Tetragonal Ba8Mg from first principles

The starting structure is a calculated one from the Alexandria database (agm003300270).

The geometry is from r2SCAN (VASP, 520 eV cutoff) under symmetry constraints. Single-point runs followed with the hybrid HSE06 (VASP). Values from PBEsol (Quantum ESPRESSO) and the machine-learned potential PET-OMat-S follow a separate relaxation.

Computing times, on virtual CPUs of a shared Intel Xeon server
Method | k-points | One run
r2SCAN (VASP) | 7×7×7 | not given
r2SCAN (GPAW) | 7×7×7 | 13 min on 8 CPUs
PBEsol (Quantum ESPRESSO) | 7×7×7 | not given
OFR2 (VASP) | 7×7×7 | not given
HSE06 (VASP) | 6×6×6 | not given
PET-OMat-S | n/a | under 1 s on 1 CPU
One run is the wall time to compute the 9-atom cell from scratch, at fixed geometry with those k-points, plus any analysis of its bands, orbitals and charges, which differs between methods. HSE06 (VASP) takes its exact exchange from every second k-point along each axis.

HSE06 tends to make a metal's bands too wide and its moments too large, so a GGA is often nearer to measurement. The density of states is a broadened average over interpolated bands, and can be 20% or more from the value at the Fermi level itself.

data_Ba8Mg
_symmetry_space_group_name_H-M 'I4/mmm'
_symmetry_Int_Tables_number 139
_cell_length_a 14.547
_cell_length_b 14.547
_cell_length_c 5.007
_cell_angle_alpha 90
_cell_angle_beta 90
_cell_angle_gamma 90
loop_
_atom_site_label
_atom_site_fract_x
_atom_site_fract_y
_atom_site_fract_z
Mg1 0 0 0
Ba1 0.3507 0.3507 0
Ba2 0 0.3354 0

Property | r2SCAN | HSE06 | PBEsol | PET-OMat-S
Formation energy (eV/atom) | 0.023 | n/a | 0.016 | 0.025
Volume per atom (Å³) | 58.86 | n/a | 53.17 | 57.78
Density of states at E_F (states/eV per atom) | 1.21 | 0.87 | 1.33 | n/a

It has no band gap in r2SCAN, and the states at the Fermi level are mainly Ba d. It has none in HSE06 either.

At 0 K, PET-OMat-S finds a vibration that is very soft or unstable. In r2SCAN it is unstable against its elements.